Relaxed structures: InGa3As4

One point defect at a time was put into InGa3As4: Ga vacancy (site 2 of 2); As vacancy (next to 3 Ga and 1 In); In vacancy. The perfect cell has 32 atoms. Its lattice was held, and the atoms relaxed.

InGa3As4 (Amm2), relaxed in PBEsol (GPAW):
{"group": "Amm2", "cell": {"a": 4.092, "b": 8.195, "c": 11.586}, "sites": [["As", "2a", 0, 0, 0.1347], ["As", "2a", 0, 0, 0.6248], ["As", "4e", 0.5, 0.2414, 0.3707], ["Ga", "2b", 0.5, 0, 0.4997], ["Ga", "4d", 0, 0.2494, 0.75], ["In", "2b", 0.5, 0, 0.9995]]}

A neutral Ga vacancy (site 2 of 2) in InGa3As4 (Amm2), 32-atom cell, relaxed in PBEsol (GPAW):
{"group": "Imm2", "cell": {"a": 8.195, "b": 16.366, "c": 11.586}, "sites": [["As", "4c", 0.209, 0.5, 0.6144], ["As", "4c", 0.2406, 0, 0.6315], ["As", "4d", 0, 0.1226, 0.867], ["As", "4d", 0, 0.1238, 0.3715], ["As", "4d", 0, 0.3746, 0.865], ["As", "4d", 0, 0.3841, 0.386], ["As", "8e", 0.2385, 0.2501, 0.6304], ["Ga", "2a", 0, 0, 0.5003], ["Ga", "4d", 0, 0.2518, 0.4947], ["Ga", "8e", 0.242, 0.375, 0.2552], ["Ga", "8e", 0.2492, 0.3799, 0.7445], ["In", "2a", 0, 0, 0.0135], ["In", "2b", 0, 0.5, 0.0015], ["In", "4d", 0, 0.2489, 0.0019]]}

A neutral As vacancy (next to 3 Ga and 1 In) in InGa3As4 (Amm2), 32-atom cell, relaxed in PBEsol (GPAW):
31
Lattice="0 -8.1955 0 8.1832 -4.0977 5.793 -8.1832 4.0977 5.793" pbc="T T T"
As 0.001 -4.198 1.465
As 0.055 -0.219 1.734
Ga -0.004 -6.257 2.904
Ga 4.095 -6.257 2.904
Ga 0.062 -2.306 3.151
Ga 4.029 -2.306 3.151
As -2.08 -6.214 4.282
As 2.046 -6.02 4.295
As -2.139 -2.027 4.318
In 2.046 -3.39 5.064
Ga 6.172 -8.201 5.751
Ga -6.137 -0.04 5.8
Ga -2.08 -0.005 5.751
In -6.137 -4.146 5.852
In -2.106 -4.144 5.895
In 6.198 -4.144 5.895
Ga 2.046 -7.702 6.064
As 0.2 -4.016 7.104
As 3.891 -4.016 7.104
As 4.139 -8.178 7.255
As -4.092 -0.1 7.258
As -0.048 0.018 7.255
As -4.146 -4.317 7.527
Ga 0.055 -6.027 8.603
Ga 4.036 -6.027 8.603
Ga 0.03 -2.109 8.649
Ga 4.062 -2.109 8.649
As -1.952 -6.125 10.111
As 2.046 -6.116 10.099
As -2.011 -2.116 10.075
As 2.046 -2.142 10.098

A neutral In vacancy in InGa3As4 (Amm2), 32-atom cell, relaxed in PBEsol (GPAW):
{"group": "Imm2", "cell": {"a": 8.195, "b": 16.366, "c": 11.586}, "sites": [["As", "4c", 0.2311, 0.5, 0.109], ["As", "4c", 0.2403, 0.5, 0.6306], ["As", "4d", 0, 0.124, 0.376], ["As", "4d", 0, 0.1254, 0.8593], ["As", "4d", 0, 0.375, 0.3728], ["As", "4d", 0, 0.3993, 0.8903], ["As", "8e", 0.2404, 0.252, 0.6314], ["Ga", "2a", 0, 0, 0.505], ["Ga", "2b", 0, 0.5, 0.4984], ["Ga", "4d", 0, 0.2499, 0.4996], ["Ga", "8e", 0.2401, 0.3773, 0.7589], ["Ga", "8e", 0.2457, 0.3793, 0.2413], ["In", "2a", 0, 0, 0], ["In", "4d", 0, 0.2544, 0.9972]]}
